HfTa2VSi4 (Pmm2)

HfTa2VSi4 was modelled from HfTa2TiSi4 (Pmm2; itself made from TiSi by substitution) by replacing Ti by V.

Method
PBE: plane-wave DFT (GPAW), gave the structure
PET-MAD-S 1.6: machine-learned potential, relaxed for itself

Computing times, on virtual CPUs of a shared server
Method | k-points | One run
PBE (GPAW) | 12×5×7 | 4 min on 4 CPUs
PET-MAD-S 1.6 | n/a | under 1 s on 1 CPU
One run is the wall time to compute the 8-atom cell from scratch, at fixed geometry with those k-points, plus any analysis of its bands, orbitals and charges, which differs between methods.

A machine-learned potential finds that this structure, once disturbed, distorts and gains at least 18 meV per atom. The density of states is a broadened average over interpolated bands, and can be 20% or more from the value at the Fermi level itself. The k-mesh alone can make changes of about 3% in the density of states, so its trend here is hardly resolved.

Structure
The crystal is orthorhombic (Pmm2). Its primitive cell in extended XYZ format, in Å:
8
Lattice="3.2622 0 0 0 8.0466 0 0 0 4.8541" pbc="T T T"
Si 0 6.002 3.078
Si 0 2.045 3.078
Si 1.631 1.935 0.458
Si 1.631 6.112 0.458
V 0 0 4.773
Hf 1.631 0 2.381
Ta 0 4.023 4.818
Ta 1.631 4.023 2.342

Properties
Formation energy (eV/atom): PBE gives −0.296, PET-MAD-S 1.6 gives −0.286
Volume per atom (Å³): PBE gives 15.93, PET-MAD-S 1.6 gives 15.60
Density of states at E_F (states/eV per atom): PBE gives 0.48

It has no band gap in PBE, and the states at the Fermi level are mainly V d and Ta d.

Stability
At 0 K, PET-MAD-S 1.6 finds it unstable, with imaginary vibration at the zone centre (down to 59i cm⁻¹).